Relaxed structures: RhPt3In

The outermost plane of In on both faces of a (001) film of RhPt3In was replaced by Al, Ga or Cd. The film has 20 atoms in its cell. They relaxed, at the in-plane lattice that an earlier step gave it.

A (001) film of RhPt3In, about 8 Å thick ({110} on the underlying tetragonal axes), relaxed in PBEsol:
20
Lattice="10.1629 -0.0004 0 -0.7577 3.851 0 0 0 18.9249" pbc="T T F"
In 6.896 1.357 6.278
Rh 2.93 0.576 6.625
Pt 0.646 2.127 6.607
Pt 4.488 2.883 6.591
Pt 8.507 3.674 6.619
Rh 6.46 3.271 8.404
Pt 0.996 0.196 8.548
Pt 4.926 0.969 8.47
Pt 8.745 1.721 8.45
In 2.554 2.503 8.515
In 6.851 1.348 10.41
Pt 8.409 3.655 10.377
Rh 2.945 0.579 10.521
Pt 0.66 2.13 10.475
Pt 4.479 2.881 10.455
Pt 0.898 0.177 12.306
Pt 4.917 0.967 12.334
Pt 8.759 1.723 12.318
Rh 6.475 3.274 12.3
In 2.509 2.494 12.647

A (001) film of RhPt3In, about 8 Å thick ({110} on the underlying tetragonal axes), relaxed in r2SCAN:
20
Lattice="10.1629 -0.0004 0 -0.7577 3.851 0 0 0 18.9249" pbc="T T F"
In 6.902 1.358 6.233
Rh 2.936 0.578 6.585
Pt 0.642 2.126 6.568
Pt 4.516 2.889 6.554
Pt 8.49 3.67 6.589
Pt 8.73 1.718 8.444
Rh 6.459 3.271 8.405
Pt 1 0.197 8.534
Pt 4.925 0.969 8.462
In 2.556 2.503 8.485
In 6.85 1.348 10.44
Pt 8.405 3.654 10.391
Rh 2.946 0.58 10.52
Pt 0.675 2.133 10.481
Pt 4.48 2.882 10.463
Pt 0.915 0.18 12.336
Rh 6.469 3.273 12.34
Pt 4.889 0.962 12.371
Pt 8.763 1.724 12.357
In 2.503 2.493 12.692

A (001) film of RhPt3In, about 8 Å thick ({110} on the underlying tetragonal axes), with Al for the outermost In, relaxed in PBEsol:
20
Lattice="10.1629 -0.0004 0 -0.7577 3.851 0 0 0 19.3681" pbc="T T F"
Rh 2.96 0.582 6.82
Pt 0.596 2.117 6.81
Pt 4.626 2.91 6.811
Al 6.919 1.361 6.924
Pt 8.4 3.653 6.864
Pt 0.976 0.192 8.723
Pt 4.951 0.974 8.683
Pt 8.731 1.718 8.715
In 2.568 2.505 8.651
Rh 6.463 3.272 8.695
Pt 8.429 3.659 10.645
Rh 2.942 0.579 10.673
In 6.837 1.345 10.718
Pt 0.674 2.133 10.653
Pt 4.454 2.876 10.685
Al 2.486 2.489 12.444
Pt 1.005 0.198 12.504
Rh 6.445 3.268 12.548
Pt 4.779 0.94 12.557
Pt 8.809 1.733 12.558

A (001) film of RhPt3In, about 8 Å thick ({110} on the underlying tetragonal axes), with Al for the outermost In, relaxed in r2SCAN:
20
Lattice="10.1629 -0.0004 0 -0.7577 3.851 0 0 0 19.3681" pbc="T T F"
Rh 2.97 0.584 6.764
Pt 0.577 2.114 6.768
Pt 4.728 2.93 6.764
Pt 8.35 3.643 6.845
Al 6.929 1.363 6.908
In 2.585 2.509 8.585
Pt 0.974 0.192 8.692
Pt 4.954 0.975 8.669
Pt 8.711 1.714 8.732
Rh 6.463 3.272 8.739
Rh 2.942 0.579 10.629
Pt 0.694 2.137 10.636
Pt 4.451 2.876 10.699
Pt 8.431 3.659 10.676
In 6.82 1.342 10.783
Pt 1.056 0.208 12.523
Al 2.476 2.487 12.46
Pt 4.678 0.92 12.604
Pt 8.828 1.737 12.6
Rh 6.436 3.266 12.605

A (001) film of RhPt3In, about 8 Å thick ({110} on the underlying tetragonal axes), with Ga for the outermost In, relaxed in PBEsol:
20
Lattice="10.1629 -0.0004 0 -0.7577 3.851 0 0 0 19.3681" pbc="T T F"
Rh 2.954 0.581 6.823
Ga 6.926 1.363 6.818
Pt 0.601 2.118 6.818
Pt 4.613 2.908 6.825
Pt 8.413 3.655 6.87
Pt 0.979 0.193 8.731
Pt 4.948 0.974 8.691
Pt 8.729 1.717 8.715
In 2.569 2.505 8.658
Rh 6.465 3.272 8.698
Pt 8.426 3.658 10.638
Rh 2.94 0.579 10.67
In 6.837 1.345 10.71
Pt 0.676 2.133 10.653
Pt 4.457 2.877 10.677
Pt 0.992 0.195 12.498
Pt 4.793 0.943 12.543
Rh 6.451 3.269 12.545
Pt 8.805 1.732 12.55
Ga 2.479 2.488 12.55

A (001) film of RhPt3In, about 8 Å thick ({110} on the underlying tetragonal axes), with Ga for the outermost In, relaxed in r2SCAN:
20
Lattice="10.1629 -0.0004 0 -0.7577 3.851 0 0 0 19.3681" pbc="T T F"
Rh 2.964 0.583 6.771
Ga 6.937 1.365 6.781
Pt 0.583 2.115 6.777
Pt 4.696 2.924 6.787
Pt 8.369 3.647 6.849
In 2.58 2.508 8.599
Pt 0.978 0.192 8.704
Pt 4.952 0.974 8.681
Pt 8.708 1.713 8.726
Rh 6.465 3.272 8.736
Rh 2.94 0.578 10.633
Pt 0.697 2.137 10.642
Pt 4.453 2.876 10.687
Pt 8.427 3.658 10.664
In 6.825 1.343 10.769
Pt 1.036 0.204 12.519
Pt 4.71 0.927 12.581
Pt 8.822 1.736 12.592
Ga 2.468 2.486 12.587
Rh 6.441 3.267 12.597

A (001) film of RhPt3In, about 8 Å thick ({110} on the underlying tetragonal axes), with Cd for the outermost In, relaxed in PBEsol:
20
Lattice="10.1629 -0.0004 0 -0.7577 3.851 0 0 0 19.3681" pbc="T T F"
Cd 6.876 1.353 6.487
Pt 0.675 2.133 6.84
Pt 4.435 2.873 6.821
Rh 2.913 0.573 6.865
Pt 8.555 3.683 6.857
Rh 6.46 3.271 8.59
Pt 4.927 0.969 8.671
Pt 8.756 1.723 8.654
Pt 1.013 0.199 8.789
In 2.558 2.503 8.783
In 6.847 1.347 10.585
Pt 8.392 3.651 10.579
Pt 0.649 2.128 10.714
Pt 4.478 2.881 10.697
Rh 2.946 0.58 10.778
Pt 0.85 0.167 12.511
Pt 4.97 0.978 12.547
Pt 8.73 1.718 12.528
Rh 6.492 3.278 12.503
Cd 2.529 2.498 12.881

A (001) film of RhPt3In, about 8 Å thick ({110} on the underlying tetragonal axes), with Cd for the outermost In, relaxed in r2SCAN:
20
Lattice="10.1629 -0.0004 0 -0.7577 3.851 0 0 0 19.3681" pbc="T T F"
Cd 6.878 1.353 6.425
Rh 2.918 0.574 6.827
Pt 0.675 2.133 6.803
Pt 4.451 2.876 6.784
Pt 8.549 3.682 6.824
Pt 8.742 1.72 8.641
Rh 6.459 3.271 8.58
Pt 4.928 0.97 8.661
Pt 1.02 0.201 8.78
In 2.56 2.504 8.763
In 6.845 1.347 10.605
Pt 8.385 3.65 10.588
Pt 0.663 2.131 10.727
Pt 4.477 2.881 10.707
Rh 2.946 0.58 10.788
Pt 0.856 0.168 12.544
Rh 6.487 3.276 12.541
Pt 4.954 0.975 12.584
Pt 8.73 1.718 12.565
Cd 2.527 2.497 12.943
